Trigonal CsRbNa2Be2F8 from first principles

This crystal was modelled from KNaBeF4 (P63; itself made from KLiBeF4 by substitution) by replacing K by Rb, then replacing 50% of the Rb by Cs in an ordered pattern.

PBEsol: plane-wave DFT (VASP), gave the structure
HSE06@PBE: hybrid DFT (GPAW), at the PBEsol geometry
PET-MAD-S 1.6: machine-learned potential, relaxed for itself

Computing times, on virtual CPUs of a shared Intel Xeon server
Method | k-points | One run
PBEsol (VASP) | 5×5×3 | not given
MS2 (VASP) | 5×5×3 | not given
HSE06@PBE (GPAW) | 3×3×2 | 94 s on 4 CPUs
PET-MAD-S 1.6 | n/a | under 1 s on 1 CPU
One run is the wall time to compute the 14-atom cell from scratch, at fixed geometry with those k-points, plus any analysis of its bands, orbitals and charges, which differs between methods.

data_CsRbNa2Be2F8
_symmetry_space_group_name_H-M 'P3'
_symmetry_Int_Tables_number 143
_cell_length_a 5.47
_cell_length_b 5.47
_cell_length_c 9.206
_cell_angle_alpha 90
_cell_angle_beta 90
_cell_angle_gamma 120
loop_
_atom_site_label
_atom_site_fract_x
_atom_site_fract_y
_atom_site_fract_z
Be1 0.6667 0.3333 0.6907
Be2 0.3333 0.6667 0.2021
F1 0.3814 0.3009 0.7447
F2 0.085 0.3795 0.2561
F3 0.6667 0.3333 0.5221
F4 0.3333 0.6667 0.0309
Na1 0.3333 0.6667 0.7923
Na2 0.6667 0.3333 0.2902
Cs1 0 0 0.0006
Rb1 0 0 0.5008

Property | Method and value
Band gap (eV) | PBEsol gives 6.29, HSE06@PBE gives 8.40
Formation energy (eV/atom) | PBEsol gives −3.026, PET-MAD-S 1.6 gives −3.271
Volume per atom (Å³) | PBEsol gives 17.04, PET-MAD-S 1.6 gives 16.91
Mean static permittivity | PBEsol gives 6.9
Bulk modulus (GPa) | PBEsol gives 26, PET-MAD-S 1.6 gives 30
Harmonic-mean electron mass (m_e) | PBEsol gives 0.580

In PBEsol the gap is indirect; the valence edge is mainly F p.

At 0 K, PBEsol finds no imaginary vibration at the zone centre, though PET-MAD-S 1.6 finds a vibration that is very soft or unstable.